Computed properties of ErTaC2 (R-3m)

ErTaC2 was built from YNbC2 (R-3m; itself made from HfC by substitution) by replacing Y by Er, then replacing Nb by Ta.

We optimised the atoms and lattice with plane-wave PBEsol in VASP, keeping the symmetry. We then ran PBE+U (our DFT code; an effective U of 6 eV on Er f (orthogonalised atomic orbitals)) on the result. For comparison we relaxed it with the machine-learned potential SevenNet-0.

Computing times, on virtual CPUs of a shared Intel Xeon (Granite Rapids) server
Method | k-points | One run
PBEsol (VASP) | 14×14×14 | not given
PBE+U (our DFT code) | 14×14×14 | 12 min on 2 CPUs
r2SCAN (our DFT code) | 14×14×14 | 38 s on 12 CPUs
SevenNet-0 | n/a | under 1 s on 1 CPU
One run is the wall time to compute the 4-atom cell from scratch, at fixed geometry with those k-points, plus any analysis of its bands, orbitals and charges, which differs between methods.

The density of states is a broadened average over interpolated bands, and can be 20% or more from the value at the Fermi level itself. The formation energy's elemental references include diamond-cubic C. PBEsol: Without U the 4f levels lie too near the Fermi level. PBE+U: An open 4f shell can settle in one of several states, which need not be the lowest. The Fermi velocity is from interpolated bands, which at times puts it 10 to 20% too low. The spins were started parallel, and another order may lie lower.

Property | PBEsol | PBE+U | SevenNet-0
Formation energy (eV/atom) | −0.530 | n/a | −0.634
Spin moment per atom (μB) | 0.70 | 0.75 | n/a
Volume per atom (Å³) | 12.43 | n/a | 13.10
Bulk modulus (GPa) | n/a | n/a | 194
Density of states at E_F (states/eV per atom) | 1.76 | 0.16 | n/a
Mean Fermi velocity (10⁵ m/s) | 0.9 | 5.6 | n/a

It has no band gap in PBEsol, and the states at the Fermi level are mainly Er f. All-electron PBEsol in the program FLEUR disagrees on the density of states at E_F, giving 4.87 states/eV per atom.

At 0 K, SevenNet-0 finds no imaginary vibration in a supercell of 32 atoms.

The crystal is trigonal (R-3m). Its primitive cell in POSCAR format:
ErTaC2
1.0
1.6181 0.9342 5.4797
-1.6181 0.9342 5.4797
0 -1.8684 5.4797
C Er Ta
2 1 1
Direct
0.7411 0.7411 0.7411
0.2589 0.2589 0.2589
0.5 0.5 0.5
0 0 0